Relaxed structures: Hf2V2CN3

Biaxial strain was applied to Hf2V2CN3 in the (100) plane. Positive strain is tensile. Indices refer to the conventional cell of the ordered crystal (C2/m). The atoms and the rest of the lattice relaxed, so that the only stress is the imposed one.

Hf2V2CN3 (C2/m), relaxed in r2SCAN (our DFT code):
{"group": "C2/m", "cell": {"a": 10.293, "b": 3.094, "c": 5.307, "beta": 99.18}, "sites": [["C", "2a", 0, 0, 0], ["Hf", "4i", 0.1267, 0.5, 0.8571], ["N", "2d", 0, 0.5, 0.5], ["N", "4i", 0.2443, 0.5, 0.2645], ["V", "4i", 0.1162, 0, 0.3416]]}

Hf2V2CN3 (C2/m), relaxed in PBE (CP2K):
{"group": "C2/m", "cell": {"a": 10.299, "b": 3.099, "c": 5.299, "beta": 99.42}, "sites": [["C", "2a", 0, 0, 0], ["Hf", "4i", 0.1259, 0.5, 0.8568], ["N", "2d", 0, 0.5, 0.5], ["N", "4i", 0.2456, 0.5, 0.2632], ["V", "4i", 0.1182, 0, 0.3435]]}

Hf2V2CN3 (C2/m), +1% biaxial strain in the (100) plane, relaxed in r2SCAN (our DFT code):
{"group": "C2/m", "cell": {"a": 10.237, "b": 3.125, "c": 5.36, "beta": 99.49}, "sites": [["C", "2a", 0, 0, 0], ["Hf", "4i", 0.1264, 0.5, 0.8572], ["N", "2d", 0, 0.5, 0.5], ["N", "4i", 0.2449, 0.5, 0.2642], ["V", "4i", 0.1169, 0, 0.3419]]}

Hf2V2CN3 (C2/m), +1% biaxial strain in the (100) plane, relaxed in PBEsol (our DFT code):
{"group": "C2/m", "cell": {"a": 10.15, "b": 3.103, "c": 5.321, "beta": 99.45}, "sites": [["C", "2a", 0, 0, 0], ["Hf", "4i", 0.1269, 0.5, 0.8583], ["N", "2d", 0, 0.5, 0.5], ["N", "4i", 0.2441, 0.5, 0.2683], ["V", "4i", 0.1172, 0, 0.3454]]}

Hf2V2CN3 (C2/m), +2% biaxial strain in the (100) plane, relaxed in r2SCAN (our DFT code):
{"group": "C2/m", "cell": {"a": 10.182, "b": 3.156, "c": 5.413, "beta": 99.81}, "sites": [["C", "2a", 0, 0, 0], ["Hf", "4i", 0.126, 0.5, 0.8571], ["N", "2d", 0, 0.5, 0.5], ["N", "4i", 0.2456, 0.5, 0.2638], ["V", "4i", 0.1178, 0, 0.3421]]}

Hf2V2CN3 (C2/m), +2% biaxial strain in the (100) plane, relaxed in PBEsol (our DFT code):
{"group": "C2/m", "cell": {"a": 10.09, "b": 3.134, "c": 5.374, "beta": 99.81}, "sites": [["C", "2a", 0, 0, 0], ["Hf", "4i", 0.1264, 0.5, 0.8583], ["N", "2d", 0, 0.5, 0.5], ["N", "4i", 0.2448, 0.5, 0.2682], ["V", "4i", 0.1183, 0, 0.3459]]}

Hf2V2CN3 (C2/m), +3% biaxial strain in the (100) plane, relaxed in r2SCAN (our DFT code):
{"group": "C2/m", "cell": {"a": 10.131, "b": 3.187, "c": 5.466, "beta": 100.15}, "sites": [["C", "2a", 0, 0, 0], ["Hf", "4i", 0.1255, 0.5, 0.8568], ["N", "2d", 0, 0.5, 0.5], ["N", "4i", 0.2463, 0.5, 0.2635], ["V", "4i", 0.119, 0, 0.3423]]}

Hf2V2CN3 (C2/m), +3% biaxial strain in the (100) plane, relaxed in PBEsol (our DFT code):
{"group": "C2/m", "cell": {"a": 10.034, "b": 3.165, "c": 5.426, "beta": 100.2}, "sites": [["C", "2a", 0, 0, 0], ["Hf", "4i", 0.1259, 0.5, 0.8583], ["N", "2d", 0, 0.5, 0.5], ["N", "4i", 0.2457, 0.5, 0.2681], ["V", "4i", 0.1198, 0, 0.3465]]}

Hf2V2CN3 (C2/m), +3% biaxial strain in the (100) plane, relaxed in PBE (CP2K):
{"group": "C2/m", "cell": {"a": 10.135, "b": 3.193, "c": 5.457, "beta": 100.55}, "sites": [["C", "2a", 0, 0, 0], ["Hf", "4i", 0.1243, 0.5, 0.8564], ["N", "2d", 0, 0.5, 0.5], ["N", "4i", 0.2479, 0.5, 0.2625], ["V", "4i", 0.1224, 0, 0.345]]}

Hf2V2CN3 (C2/m), +3% biaxial strain in the (100) plane, other dimensions held, relaxed in r2SCAN (our DFT code):
{"group": "C2/m", "cell": {"a": 10.301, "b": 3.187, "c": 5.466, "beta": 99.44}, "sites": [["C", "2a", 0, 0, 0], ["Hf", "4i", 0.1262, 0.5, 0.8553], ["N", "2d", 0, 0.5, 0.5], ["N", "4i", 0.2448, 0.5, 0.2598], ["V", "4i", 0.1168, 0, 0.3374]]}

Hf2V2CN3 (C2/m), +3% biaxial strain in the (100) plane, other dimensions held, relaxed in PBEsol (our DFT code):
{"group": "C2/m", "cell": {"a": 10.22, "b": 3.165, "c": 5.426, "beta": 99.38}, "sites": [["C", "2a", 0, 0, 0], ["Hf", "4i", 0.1265, 0.5, 0.8564], ["N", "2d", 0, 0.5, 0.5], ["N", "4i", 0.2439, 0.5, 0.2644], ["V", "4i", 0.1173, 0, 0.3409]]}
